Relaxed structures: InGaAlN3

Films of InGaAlN3 with (001) faces were cut to different thicknesses. Each has the bulk's composition, and bare surfaces. Indices refer to the conventional cell of the ordered crystal (P21). The in-plane lattice was held at the bulk's, and all atoms relaxed.

InGaAlN3 (P21), relaxed in LDA (Quantum ESPRESSO):
{"group": "P2_1", "cell": {"a": 5.611, "b": 5.232, "c": 5.615, "beta": 119.88}, "sites": [["Al", "2a", 0.0059, 0.4924, 0.3416], ["Ga", "2a", 0.3332, 0.9923, 0.3418], ["In", "2a", 0.3224, 0.4889, 0.9968], ["N", "2a", 0.0273, 0.8524, 0.368], ["N", "2a", 0.3018, 0.899, 0.9938], ["N", "2a", 0.3265, 0.363, 0.3592]]}

The (001) surface of InGaAlN3 (P21), 4.9 Å film, relaxed in LDA (Quantum ESPRESSO):
12
Lattice="5.6127 0 0 0 5.2335 0 0 0 16.5957" pbc="T T F"
N 3.72 1.793 6.55
N 1.945 4.463 6.555
Al 3.519 0.046 6.818
Ga 2.14 2.678 6.809
N 1.11 2.035 8.333
In 4.69 2.529 8.297
N 4.519 4.652 8.262
In 0.939 5.145 8.299
Ga 3.489 0.061 9.786
Al 2.11 2.663 9.778
N 3.684 1.847 10.041
N 1.909 4.41 10.046

The (001) surface of InGaAlN3 (P21), 9.8 Å film, relaxed in LDA (Quantum ESPRESSO):
24
Lattice="5.6127 0 0 0 5.2335 0 0 0 21.4723" pbc="T T F"
N 3.702 1.807 6.551
N 1.961 4.475 6.568
Al 3.526 0.064 6.847
Ga 2.124 2.689 6.844
N 1.105 2.06 8.336
In 4.671 2.546 8.256
N 4.53 4.675 8.267
In 0.967 5.165 8.276
N 3.653 1.885 10.048
Al 1.902 2.562 9.982
Ga 3.716 5.179 9.98
N 1.928 4.447 10.083
N 0.904 1.83 11.389
N 4.791 4.502 11.424
Ga 4.728 2.563 11.492
Al 0.93 5.179 11.49
N 1.726 4.677 13.136
N 3.914 2.059 13.205
In 1.865 2.549 13.196
In 3.774 5.163 13.217
Ga 0.707 0.072 14.628
Al 4.918 2.68 14.625
N 0.87 1.858 14.904
N 4.743 4.424 14.921

The (001) surface of InGaAlN3 (P21), 14.6 Å film, relaxed in LDA (Quantum ESPRESSO):
36
Lattice="5.6127 0 0 0 5.2335 0 0 0 26.349" pbc="T T F"
N 3.702 1.813 6.553
N 1.962 4.48 6.571
Al 3.527 0.069 6.848
Ga 2.125 2.694 6.846
N 1.104 2.065 8.336
In 4.67 2.551 8.259
N 4.531 4.681 8.268
In 0.968 5.171 8.28
N 3.652 1.891 10.048
Al 1.901 2.569 9.979
Ga 3.716 5.186 9.977
N 1.929 4.453 10.087
N 0.896 1.834 11.384
N 4.799 4.505 11.42
Ga 4.717 2.564 11.507
Al 0.938 5.182 11.504
N 1.724 4.694 13.142
N 3.922 2.078 13.207
In 1.837 2.548 13.161
In 3.809 5.165 13.188
Al 4.708 2.565 14.845
Ga 0.929 5.18 14.842
N 0.847 1.888 14.929
N 4.751 4.451 14.965
N 3.717 1.836 16.262
N 1.995 4.508 16.301
Ga 1.93 2.569 16.372
Al 3.745 5.185 16.37
N 4.542 4.682 18.013
N 1.115 2.064 18.081
In 4.678 2.554 18.069
In 0.976 5.168 18.09
Ga 3.521 0.078 19.503
Al 2.12 2.686 19.501
N 3.684 1.864 19.778
N 1.944 4.429 19.796
